Relaxed structures: ZrWN2

One point defect at a time was put into ZrWN2: N vacancy; Zr vacancy (6-fold site); W vacancy (site 3 of 3). The perfect cell has 36 atoms. Its lattice was held, and the atoms relaxed.

ZrWN2 (P3), relaxed in PBEsol (VASP):
{"group": "P3", "cell": {"a": 5.213, "c": 5.836}, "sites": [["N", "3d", 0.4089, 0.0069, 0.2612], ["N", "3d", 0.4092, 0.0071, 0.7388], ["W", "1b", "1/3", "2/3", 0.5], ["W", "1c", "2/3", "1/3", 0.0002], ["W", "1c", "2/3", "1/3", 0.4998], ["Zr", "1a", 0, 0, 0.2521], ["Zr", "1a", 0, 0, 0.7478], ["Zr", "1b", "1/3", "2/3", 0]]}

A neutral N vacancy in ZrWN2 (P3), 36-atom cell, relaxed in PBEsol (VASP):
35
Lattice="-2.6066 -4.5147 5.8364 5.2131 0 5.8364 -2.6066 4.5147 5.8364" pbc="T T T"
Zr 0.024 -0.005 1.479
N -1.014 -1.811 4.307
N -1.061 1.762 4.323
Zr 0.12 -0.011 4.365
W 0.008 -2.999 5.825
Zr -2.597 -1.502 5.838
Zr 2.595 -1.45 5.836
Zr 0.01 -0.007 7.302
N -1.105 1.794 7.311
N 1.51 -2.692 7.37
N -1.016 -1.863 7.367
N -3.111 0.028 7.36
N 2.124 0.048 7.396
N 1.583 2.671 7.374
W -2.602 1.514 8.741
W -0.022 2.986 8.699
W -0.027 -3.073 8.79
W -2.594 -1.531 8.752
W 2.594 -1.503 8.77
W 2.611 1.504 8.773
N -3.093 0.033 10.137
N -1.095 1.879 10.144
N 1.545 2.684 10.144
N 1.485 -2.714 10.176
N -1.025 -1.891 10.157
Zr -0.029 0.016 10.202
N 2.078 0.033 10.157
W -0.001 -2.968 11.706
Zr -2.604 -1.506 11.66
W 2.59 1.505 11.662
N -3.074 0.026 13.146
Zr -0.014 0.013 13.143
N 1.547 -2.706 13.211
N 1.566 2.672 13.188
Zr -0.02 0.001 16.042

A neutral Zr vacancy (6-fold site) in ZrWN2 (P3), 36-atom cell, relaxed in PBEsol (VASP):
{"group": "R3", "cell": {"a": 9.029, "c": 17.509}, "sites": [["N", "9b", 0.1874, 0.4658, 0.0861], ["N", "9b", 0.1876, 0.4651, 0.9133], ["N", "9b", 0.1945, 0.4644, 0.246], ["N", "9b", 0.1964, 0.4634, 0.7547], ["N", "9b", 0.1973, 0.4649, 0.4194], ["N", "9b", 0.199, 0.4643, 0.5805], ["W", "3a", 0, 0, 0.1719], ["W", "3a", 0, 0, 0.4945], ["W", "3a", 0, 0, 0.8333], ["W", "9b", 0.0033, 0.3349, 0.5001], ["W", "9b", 0.0075, 0.3369, 0.0001], ["Zr", "3a", 0, 0, 0.0021], ["Zr", "3a", 0, 0, 0.6649], ["Zr", "9b", 0.0076, 0.6677, 0.916], ["Zr", "9b", 0.0076, 0.6693, 0.084]]}

A neutral W vacancy (site 3 of 3) in ZrWN2 (P3), 36-atom cell, relaxed in PBEsol (VASP):
{"group": "R3", "cell": {"a": 9.029, "c": 17.509}, "sites": [["N", "9b", 0.1911, 0.7215, 0.7505], ["N", "9b", 0.192, 0.7229, 0.916], ["N", "9b", 0.1949, 0.1257, 0.7543], ["N", "9b", 0.1953, 0.1289, 0.5776], ["N", "9b", 0.1957, 0.1297, 0.9145], ["N", "9b", 0.1961, 0.1328, 0.4203], ["W", "3a", 0, 0, 0.0072], ["W", "3a", 0, 0, 0.3252], ["W", "3a", 0, 0, 0.498], ["W", "3a", 0, 0, 0.6659], ["W", "3a", 0, 0, 0.8356], ["W", "9b", 0.0064, 0.6715, 0.8332], ["Zr", "9b", 0.0064, 0.6688, 0.3335], ["Zr", "9b", 0.0083, 0.3374, 0.9164], ["Zr", "9b", 0.0094, 0.3413, 0.7509]]}
